Crystal record: LaNbSi2 (Pmn21)

LaNbSi2 was built from ScNbSi2 (Pmn21; itself made from HfSi by substitution) by replacing Sc by La.

Method
We optimised the atoms and lattice with plane-wave PBE in VASP, keeping the symmetry. For comparison we relaxed it with the machine-learned potential PET-MAD-S 1.6.

Computing times, on virtual CPUs of a shared server
Method | k-points | One run
PBE (VASP) | 11×6×8 | 4.5 min on 2 CPUs
PET-MAD-S 1.6 | n/a | under 1 s on 1 CPU
One run is the wall time to compute the 8-atom cell from scratch, at fixed geometry with those k-points, plus any analysis of its bands, orbitals and charges, which differs between methods.

The density of states is a broadened average over interpolated bands, and can be 20% or more from the value at the Fermi level itself.

Structure
The crystal is orthorhombic (Pmn21). Its primitive cell in JSON:
{"lattice_angstrom": [[3.8232, 0.0, 0.0], [0.0, 7.6966, 0.0], [0.0, 0.0, 5.4017]], "species": ["Si", "Si", "Si", "Si", "La", "La", "Nb", "Nb"], "fractional": [[0.0, 0.1749, 0.8609], [0.5, 0.2469, 0.1361], [0.5, 0.8251, 0.3609], [0.0, 0.7531, 0.6361], [0.5, 0.4212, 0.6232], [0.0, 0.5788, 0.1232], [0.0, 0.06, 0.3799], [0.5, 0.94, 0.8799]]}

Stability
At 0 K, PET-MAD-S 1.6 finds no imaginary vibration in a supercell of 32 atoms.

Properties
Property | Method and value
Formation energy (eV/atom) | PBE gives −0.569, PET-MAD-S 1.6 gives −0.618
Volume per atom (Å³) | PBE gives 19.87, PET-MAD-S 1.6 gives 19.54
Bulk modulus (GPa) | PET-MAD-S 1.6 gives 103
Density of states at E_F (states/eV per atom) | PBE gives 0.35

It has no band gap in PBE.